Relaxed structures: Ge4Si

The amount of Ga in Ge4Si was varied, by putting it in place of one Si atom in cells of 30 and 20 atoms. In each cell the atoms and the lattice relaxed.

Ge4Si (C2/m), relaxed in r2SCAN (VASP):
{"group": "C2/m", "cell": {"a": 13.177, "b": 3.977, "c": 9.735, "beta": 119.51}, "sites": [["Ge", "4i", 0.0013, 0, 0.6266], ["Ge", "4i", 0.1016, 0.5, 0.7804], ["Ge", "4i", 0.196, 0, 0.1689], ["Ge", "4i", 0.1998, 0, 0.4236], ["Si", "4i", 0.0969, 0.5, 0.0243]]}

Ge4Si (C2/m), relaxed in LDA (CP2K):
{"group": "C2/m", "cell": {"a": 13.002, "b": 3.926, "c": 9.605, "beta": 119.53}, "sites": [["Ge", "4i", 0.0011, 0, 0.6264], ["Ge", "4i", 0.1013, 0.5, 0.7796], ["Ge", "4i", 0.1966, 0, 0.1697], ["Ge", "4i", 0.1999, 0, 0.4239], ["Si", "4i", 0.0973, 0.5, 0.0244]]}

Ga substituting for Si in Ge4Si (C2/m), 16.7% Ga, relaxed in r2SCAN (VASP):
30
Lattice="6.6019 -5.9699 0.0102 6.6019 5.9699 0.0102 -4.7883 0 8.4822" pbc="T T T"
Si 7.763 -3.98 0.223
Si 7.763 0 0.223
Si 7.804 3.98 0.223
Ge 1.804 -0.003 1.427
Ge 8.405 1.993 1.437
Ge 8.375 -1.99 1.463
Ge 4.223 -3.998 1.876
Ge 4.223 0.018 1.876
Ge 4.193 3.98 1.878
Ge 4.784 -1.99 3.173
Ge 4.792 2.008 3.194
Ge 4.792 5.952 3.194
Ge 7.189 -1.99 3.615
Ge 0.614 -0.01 3.582
Ge 7.216 2 3.592
Ge 1.218 -1.99 4.892
Ge 7.783 0.011 4.9
Ge 1.181 1.979 4.89
Ge 3.628 -1.99 5.337
Ge 3.594 1.992 5.334
Ge 3.594 5.967 5.334
Ge 4.208 -3.993 6.632
Ge 4.208 0.013 6.632
Ge 4.223 3.98 6.633
Ge 0.047 -1.99 7.052
Ge 6.624 0.014 7.062
Ge 0.022 1.976 7.052
Si 0.647 -3.98 8.269
Si 0.647 0 8.269
Ga 0.669 3.98 8.275

Ga substituting for Si in Ge4Si (C2/m), 16.7% Ga, relaxed in PBEsol (GPAW):
30
Lattice="6.6181 -5.9809 0.0117 6.6181 5.9809 0.0117 -4.7982 0 8.5018" pbc="T T T"
Si 7.779 -3.987 0.227
Si 7.779 -0.001 0.227
Si 7.83 3.987 0.224
Ge 1.813 -0.002 1.429
Ge 8.431 1.996 1.441
Ge 8.393 -1.994 1.472
Ge 4.236 -4.007 1.882
Ge 4.236 0.02 1.882
Ge 4.199 3.987 1.884
Ge 4.794 -1.994 3.182
Ge 4.806 2.014 3.204
Ge 4.806 5.961 3.204
Ge 7.203 -1.994 3.627
Ge 0.618 -0.013 3.587
Ge 7.236 2.006 3.599
Ge 1.226 -1.994 4.905
Ge 7.801 0.013 4.913
Ge 1.183 1.981 4.901
Ge 3.601 1.997 5.347
Ge 3.639 -1.994 5.353
Ge 10.219 -0.003 5.359
Ge 4.239 3.987 6.648
Ge 4.218 -4.003 6.651
Ge 4.218 0.016 6.651
Ge 0.05 -1.994 7.069
Ge 6.639 0.017 7.079
Ge 0.021 1.976 7.067
Si 0.653 -3.987 8.29
Si 0.653 0 8.29
Ga 0.67 3.987 8.295

Ga substituting for Si in Ge4Si (C2/m), 16.7% Ga, relaxed in LDA (CP2K):
30
Lattice="6.5156 -5.8876 0.0108 6.5156 5.8876 0.0108 -4.7248 0 8.3697" pbc="T T T"
Si 7.665 -3.925 0.223
Si 7.665 0 0.223
Si 7.701 3.925 0.219
Ge 1.785 -0.004 1.414
Ge 8.3 1.967 1.425
Ge 8.269 -1.963 1.454
Ge 4.168 -3.942 1.858
Ge 4.168 0.017 1.858
Ge 4.14 3.925 1.855
Ge 4.724 -1.963 3.135
Ge 4.732 1.981 3.154
Ge 4.732 5.869 3.154
Ge 0.605 -0.011 3.535
Ge 7.121 1.973 3.546
Ge 7.094 -1.963 3.571
Ge 1.204 -1.963 4.827
Ge 7.683 0.012 4.835
Ge 1.167 1.951 4.824
Ge 3.578 -1.963 5.265
Ge 10.061 -0.003 5.272
Ge 3.546 1.965 5.261
Ge 4.154 -3.939 6.539
Ge 4.154 0.014 6.539
Ge 4.169 3.925 6.54
Ge 0.044 -1.963 6.952
Ge 6.534 0.011 6.963
Ge 0.019 1.952 6.952
Si 0.636 -3.926 8.16
Si 0.636 0.001 8.16
Ga 0.656 3.925 8.165
